Relaxed structures: Be12Nb17V

A second V atom was put on Nb sites at different distances from the first, in V-doped Be2Nb3. All runs used one cell of 30 atoms, in which the atoms and the lattice relaxed.

Be12Nb17V (P4/m), relaxed in r2SCAN:
{"group": "P4/m", "cell": {"a": 6.476, "c": 10.077}, "sites": [["Be", "4j", 0.111, 0.3813, 0], ["Be", "8l", 0.1135, 0.3869, 0.3326], ["Nb", "1c", 0.5, 0.5, 0], ["Nb", "2g", 0, 0, 0.3316], ["Nb", "2h", 0.5, 0.5, 0.3328], ["Nb", "4k", 0.1796, 0.6798, 0.5], ["Nb", "8l", 0.1784, 0.6813, 0.1653], ["V", "1a", 0, 0, 0]]}

Be12Nb17V (P4/m), relaxed in PBEsol:
{"group": "P4/m", "cell": {"a": 6.425, "c": 9.981}, "sites": [["Be", "4j", 0.1111, 0.3809, 0], ["Be", "8l", 0.1137, 0.3866, 0.3327], ["Nb", "1c", 0.5, 0.5, 0], ["Nb", "2g", 0, 0, 0.3313], ["Nb", "2h", 0.5, 0.5, 0.3327], ["Nb", "4k", 0.1798, 0.6797, 0.5], ["Nb", "8l", 0.1785, 0.6811, 0.1654], ["V", "1a", 0, 0, 0]]}

Be12Nb17V (P4/m), relaxed in r2SCAN+SOC:
{"group": "P4/m", "cell": {"a": 6.477, "c": 10.074}, "sites": [["Be", "4j", 0.111, 0.3813, 0], ["Be", "8l", 0.1136, 0.3869, 0.3326], ["Nb", "1c", 0.5, 0.5, 0], ["Nb", "2g", 0, 0, 0.3316], ["Nb", "2h", 0.5, 0.5, 0.3328], ["Nb", "4k", 0.1796, 0.6798, 0.5], ["Nb", "8l", 0.1784, 0.6813, 0.1653], ["V", "1a", 0, 0, 0]]}

Be6Nb8V (P1), close pair, relaxed in r2SCAN:
30
Lattice="6.4596 -0.0109 -0.0003 -0.0109 6.4619 0.0004 -0.0005 0.0006 10.0191" pbc="T T T"
Be 0.724 2.49 0.027
Nb 3.22 3.238 0.018
Be 5.767 4.001 0.038
V -0.004 6.46 0.021
Be 2.423 5.716 0.079
Nb 2.062 1.175 1.655
Nb 5.305 2.052 1.654
V 1.122 4.374 1.66
Nb 4.418 5.312 1.656
Be 3.956 0.725 3.336
Be 0.737 2.521 3.3
Nb 3.219 3.236 3.316
Be 5.742 3.96 3.299
Be 2.469 5.702 3.258
Nb 0.001 6.456 3.299
Nb 2.055 1.149 4.995
Nb 5.303 2.067 5.005
Nb 1.154 4.392 4.991
Nb 4.376 5.285 4.994
Be 3.954 0.723 6.689
Be 0.732 2.503 6.688
Nb 3.221 3.221 6.684
Be 5.723 3.953 6.687
Be 2.485 5.717 6.685
Nb 6.444 6.447 6.696
Nb 2.043 1.137 8.377
Nb 5.312 2.057 8.369
Nb 1.147 4.406 8.38
Nb 4.383 5.289 8.378
Be 3.986 0.709 10.014

Be6Nb8V (P1), close pair, relaxed in PBEsol:
30
Lattice="6.4094 -0.011 -0.0004 -0.011 6.4122 0.0002 -0.0006 0.0003 9.9252" pbc="T T T"
V 0.006 0 0.019
Be 0.719 2.47 0.028
Nb 3.196 3.212 0.017
Be 5.723 3.973 0.04
Be 2.401 5.671 0.075
Nb 2.045 1.163 1.641
Nb 5.261 2.035 1.638
V 1.121 4.343 1.646
Nb 4.377 5.268 1.641
Be 2.447 5.657 3.232
Be 3.926 0.718 3.304
Be 0.732 2.501 3.269
Nb 3.194 3.21 3.285
Be 5.698 3.931 3.266
Nb -0.001 6.407 3.267
Nb 2.041 1.142 4.949
Nb 1.146 4.357 4.944
Nb 4.343 5.244 4.948
Nb 5.259 2.05 4.957
Be 3.926 0.718 6.626
Be 0.727 2.481 6.624
Nb 3.195 3.197 6.623
Be 5.677 3.924 6.622
Be 2.464 5.673 6.621
Nb 6.394 6.397 6.636
Nb 2.03 1.13 8.298
Nb 5.269 2.042 8.291
Nb 1.138 4.37 8.301
Nb 4.349 5.248 8.298
Be 3.956 0.702 9.921

Be6Nb8V (P4/mbm), middle pair, relaxed in r2SCAN:
{"group": "P4/mbm", "cell": {"a": 6.448, "c": 10.058}, "sites": [["Be", "4g", 0.1163, 0.3837, 0], ["Be", "8k", 0.1133, 0.3867, 0.3318], ["Nb", "4e", 0, 0, 0.331], ["Nb", "4h", 0.1797, 0.6797, 0.5], ["Nb", "8k", 0.1798, 0.6798, 0.1638], ["V", "2a", 0, 0, 0]]}

Be6Nb8V (P4/mbm), middle pair, relaxed in PBEsol:
{"group": "P4/mbm", "cell": {"a": 6.396, "c": 9.97}, "sites": [["Be", "4g", 0.1165, 0.3835, 0], ["Be", "8k", 0.1135, 0.3865, 0.332], ["Nb", "4e", 0, 0, 0.3306], ["Nb", "4h", 0.1798, 0.6798, 0.5], ["Nb", "8k", 0.1798, 0.6798, 0.1639], ["V", "2a", 0, 0, 0]]}

Be6Nb8V (Pm), far pair, relaxed in r2SCAN:
{"group": "Pm", "cell": {"a": 6.459, "b": 10.023, "c": 6.46, "beta": 90.19}, "sites": [["Be", "1a", 0.1101, 0, 0.3803], ["Be", "1a", 0.3817, 0, 0.89], ["Be", "1a", 0.6199, 0, 0.1116], ["Be", "1a", 0.8886, 0, 0.6182], ["Be", "2c", 0.1099, 0.3358, 0.3857], ["Be", "2c", 0.3874, 0.3321, 0.8869], ["Be", "2c", 0.6166, 0.3402, 0.1169], ["Be", "2c", 0.8854, 0.3356, 0.6097], ["Nb", "1a", 0.5007, 0, 0.5005], ["Nb", "1b", 0.1792, 0.5, 0.6797], ["Nb", "1b", 0.3157, 0.5, 0.1785], ["Nb", "1b", 0.679, 0.5, 0.8162], ["Nb", "2c", 0.1775, 0.1656, 0.6801], ["Nb", "2c", 0.32, 0.1668, 0.1801], ["Nb", "2c", 0.5009, 0.3348, 0.4984], ["Nb", "2c", 0.6829, 0.1667, 0.8228], ["Nb", "2c", 0.8212, 0.1672, 0.3185], ["Nb", "2c", 0.9984, 0.3334, 0.0008], ["V", "1a", 0.0005, 0, 0.0007], ["V", "1b", 0.8241, 0.5, 0.3246]]}

Be6Nb8V (Pm), far pair, relaxed in PBEsol:
{"group": "Pm", "cell": {"a": 6.41, "b": 9.927, "c": 6.41, "beta": 90.19}, "sites": [["Be", "1a", 0.1102, 0, 0.3801], ["Be", "1a", 0.3813, 0, 0.8899], ["Be", "1a", 0.62, 0, 0.1117], ["Be", "1a", 0.8885, 0, 0.6186], ["Be", "2c", 0.1099, 0.3361, 0.3853], ["Be", "2c", 0.3874, 0.3323, 0.887], ["Be", "2c", 0.617, 0.3399, 0.1171], ["Be", "2c", 0.8852, 0.336, 0.6097], ["Nb", "1a", 0.5006, 0, 0.5005], ["Nb", "1b", 0.1799, 0.5, 0.6799], ["Nb", "1b", 0.3168, 0.5, 0.1788], ["Nb", "1b", 0.6791, 0.5, 0.8168], ["Nb", "2c", 0.1776, 0.1658, 0.6801], ["Nb", "2c", 0.3199, 0.1668, 0.18], ["Nb", "2c", 0.5008, 0.3346, 0.4985], ["Nb", "2c", 0.6825, 0.1668, 0.8225], ["Nb", "2c", 0.8211, 0.1672, 0.3187], ["Nb", "2c", 0.9986, 0.3331, 0.0006], ["V", "1a", 0.0003, 0, 0.0007], ["V", "1b", 0.8232, 0.5, 0.3237]]}

Be6Nb8V (Pm), far pair, relaxed in r2SCAN+SOC:
{"group": "Pm", "cell": {"a": 6.458, "b": 10.022, "c": 6.46, "beta": 90.18}, "sites": [["Be", "1a", 0.1102, 0, 0.3803], ["Be", "1a", 0.3818, 0, 0.89], ["Be", "1a", 0.6198, 0, 0.1117], ["Be", "1a", 0.8886, 0, 0.6182], ["Be", "2c", 0.11, 0.3357, 0.3857], ["Be", "2c", 0.3874, 0.3321, 0.8869], ["Be", "2c", 0.6166, 0.3405, 0.1169], ["Be", "2c", 0.8854, 0.3355, 0.6097], ["Nb", "1a", 0.5007, 0, 0.5006], ["Nb", "1b", 0.1792, 0.5, 0.6796], ["Nb", "1b", 0.3153, 0.5, 0.1784], ["Nb", "1b", 0.679, 0.5, 0.8157], ["Nb", "2c", 0.1775, 0.1655, 0.6802], ["Nb", "2c", 0.3201, 0.1668, 0.1801], ["Nb", "2c", 0.5009, 0.3348, 0.4983], ["Nb", "2c", 0.683, 0.1667, 0.823], ["Nb", "2c", 0.8211, 0.1672, 0.3184], ["Nb", "2c", 0.9984, 0.3335, 0.0008], ["V", "1a", 0.0006, 0, 0.0008], ["V", "1b", 0.8244, 0.5, 0.3249]]}
